Relaxed structures: Ta5W3

One point defect at a time was put into Ta5W3: Ta vacancy (site 1 of 3); W-on-Ta antisite (site 1 of 3); W-on-Ta antisite (site 2 of 3). The perfect cell has 32 atoms. Its lattice was held, and the atoms relaxed.

Ta5W3 (P4/mmm), relaxed in r2SCAN+rVV10:
{"group": "P4/mmm", "cell": {"a": 3.233, "c": 12.978}, "sites": [["Ta", "1a", 0, 0, 0], ["Ta", "2g", 0, 0, 0.2444], ["Ta", "2h", 0.5, 0.5, 0.3787], ["W", "1b", 0, 0, 0.5], ["W", "2h", 0.5, 0.5, 0.1247]]}

A neutral Ta vacancy (site 1 of 3) in Ta5W3 (P4/mmm), 32-atom cell, relaxed in r2SCAN:
{"group": "I4/mmm", "cell": {"a": 6.485, "c": 26.033}, "sites": [["Ta", "2b", 0, 0, 0.5], ["Ta", "4c", 0, 0.5, 0], ["Ta", "4e", 0, 0, 0.1216], ["Ta", "4e", 0, 0, 0.3774], ["Ta", "8g", 0, 0.5, 0.1207], ["Ta", "16m", 0.2498, 0.2498, 0.3113], ["W", "4d", 0, 0.5, 0.25], ["W", "4e", 0, 0, 0.25], ["W", "16m", 0.2471, 0.2471, 0.0611]]}

A neutral Ta vacancy (site 1 of 3) in Ta5W3 (P4/mmm), 32-atom cell, relaxed in PBEsol:
{"group": "I4/mmm", "cell": {"a": 6.443, "c": 25.897}, "sites": [["Ta", "2b", 0, 0, 0.5], ["Ta", "4c", 0, 0.5, 0], ["Ta", "4e", 0, 0, 0.1218], ["Ta", "4e", 0, 0, 0.3773], ["Ta", "8g", 0, 0.5, 0.1211], ["Ta", "16m", 0.2499, 0.2499, 0.3115], ["W", "4d", 0, 0.5, 0.25], ["W", "4e", 0, 0, 0.2498], ["W", "16m", 0.2478, 0.2478, 0.0612]]}

A neutral Ta vacancy (site 1 of 3) in Ta5W3 (P4/mmm), 32-atom cell, relaxed in r2SCAN+rVV10:
{"group": "I4/mmm", "cell": {"a": 6.467, "c": 25.956}, "sites": [["Ta", "2b", 0, 0, 0.5], ["Ta", "4c", 0, 0.5, 0], ["Ta", "4e", 0, 0, 0.1217], ["Ta", "4e", 0, 0, 0.3774], ["Ta", "8g", 0, 0.5, 0.1208], ["Ta", "16m", 0.2498, 0.2498, 0.3113], ["W", "4d", 0, 0.5, 0.25], ["W", "4e", 0, 0, 0.25], ["W", "16m", 0.247, 0.247, 0.061]]}

A neutral W-on-Ta antisite (site 1 of 3) in Ta5W3 (P4/mmm), 32-atom cell, relaxed in r2SCAN:
{"group": "I4/mmm", "cell": {"a": 6.485, "c": 26.033}, "sites": [["Ta", "2b", 0, 0, 0.5], ["Ta", "4c", 0, 0.5, 0], ["Ta", "4e", 0, 0, 0.1221], ["Ta", "4e", 0, 0, 0.3781], ["Ta", "8g", 0, 0.5, 0.1218], ["Ta", "16m", 0.2499, 0.2499, 0.3108], ["W", "2a", 0, 0, 0], ["W", "4d", 0, 0.5, 0.25], ["W", "4e", 0, 0, 0.2502], ["W", "16m", 0.2482, 0.2482, 0.0617]]}

A neutral W-on-Ta antisite (site 1 of 3) in Ta5W3 (P4/mmm), 32-atom cell, relaxed in PBEsol:
{"group": "I4/mmm", "cell": {"a": 6.443, "c": 25.897}, "sites": [["Ta", "2b", 0, 0, 0.5], ["Ta", "4c", 0, 0.5, 0], ["Ta", "4e", 0, 0, 0.1224], ["Ta", "4e", 0, 0, 0.3778], ["Ta", "8g", 0, 0.5, 0.1222], ["Ta", "16m", 0.2499, 0.2499, 0.311], ["W", "2a", 0, 0, 0], ["W", "4d", 0, 0.5, 0.25], ["W", "4e", 0, 0, 0.2501], ["W", "16m", 0.2484, 0.2484, 0.0618]]}

A neutral W-on-Ta antisite (site 1 of 3) in Ta5W3 (P4/mmm), 32-atom cell, relaxed in r2SCAN+rVV10:
{"group": "I4/mmm", "cell": {"a": 6.467, "c": 25.956}, "sites": [["Ta", "2b", 0, 0, 0.5], ["Ta", "4c", 0, 0.5, 0], ["Ta", "4e", 0, 0, 0.1222], ["Ta", "4e", 0, 0, 0.3781], ["Ta", "8g", 0, 0.5, 0.1219], ["Ta", "16m", 0.2499, 0.2499, 0.3108], ["W", "2a", 0, 0, 0], ["W", "4d", 0, 0.5, 0.25], ["W", "4e", 0, 0, 0.2502], ["W", "16m", 0.2483, 0.2483, 0.0617]]}

A neutral W-on-Ta antisite (site 2 of 3) in Ta5W3 (P4/mmm), 32-atom cell, relaxed in r2SCAN:
{"group": "I4mm", "cell": {"a": 6.485, "c": 26.033}, "sites": [["Ta", "2a", 0, 0, 0.378], ["Ta", "2a", 0, 0, 0.5002], ["Ta", "2a", 0, 0, 0.6221], ["Ta", "2a", 0, 0, 0.8776], ["Ta", "2a", 0, 0, 0.9999], ["Ta", "4b", 0, 0.5, 0.0003], ["Ta", "4b", 0, 0.5, 0.1223], ["Ta", "4b", 0, 0.5, 0.3779], ["Ta", "8c", 0.2483, 0.2483, 0.1886], ["Ta", "8c", 0.2499, 0.2499, 0.8103], ["W", "2a", 0, 0, 0.1224], ["W", "2a", 0, 0, 0.2501], ["W", "2a", 0, 0, 0.7493], ["W", "4b", 0, 0.5, 0.2496], ["W", "8c", 0.2479, 0.2479, 0.0631], ["W", "8c", 0.2498, 0.2498, 0.4379]]}

A neutral W-on-Ta antisite (site 2 of 3) in Ta5W3 (P4/mmm), 32-atom cell, relaxed in PBEsol:
{"group": "I4mm", "cell": {"a": 6.443, "c": 25.897}, "sites": [["Ta", "2a", 0, 0, 0.3776], ["Ta", "2a", 0, 0, 0.5002], ["Ta", "2a", 0, 0, 0.6224], ["Ta", "2a", 0, 0, 0.8774], ["Ta", "2a", 0, 0, 0], ["Ta", "4b", 0, 0.5, 0.0003], ["Ta", "4b", 0, 0.5, 0.1226], ["Ta", "4b", 0, 0.5, 0.3776], ["Ta", "8c", 0.2485, 0.2485, 0.1885], ["Ta", "8c", 0.2499, 0.2499, 0.8106], ["W", "2a", 0, 0, 0.1227], ["W", "2a", 0, 0, 0.2501], ["W", "2a", 0, 0, 0.7495], ["W", "4b", 0, 0.5, 0.2496], ["W", "8c", 0.2482, 0.2482, 0.063], ["W", "8c", 0.2499, 0.2499, 0.4379]]}

A neutral W-on-Ta antisite (site 2 of 3) in Ta5W3 (P4/mmm), 32-atom cell, relaxed in r2SCAN+rVV10:
{"group": "I4mm", "cell": {"a": 6.467, "c": 25.956}, "sites": [["Ta", "2a", 0, 0, 0.3779], ["Ta", "2a", 0, 0, 0.5002], ["Ta", "2a", 0, 0, 0.6222], ["Ta", "2a", 0, 0, 0.8776], ["Ta", "2a", 0, 0, 0.9999], ["Ta", "4b", 0, 0.5, 0.0003], ["Ta", "4b", 0, 0.5, 0.1223], ["Ta", "4b", 0, 0.5, 0.3779], ["Ta", "8c", 0.2484, 0.2484, 0.1886], ["Ta", "8c", 0.2499, 0.2499, 0.8104], ["W", "2a", 0, 0, 0.1225], ["W", "2a", 0, 0, 0.2501], ["W", "2a", 0, 0, 0.7493], ["W", "4b", 0, 0.5, 0.2496], ["W", "8c", 0.248, 0.248, 0.0631], ["W", "8c", 0.2498, 0.2498, 0.4379]]}
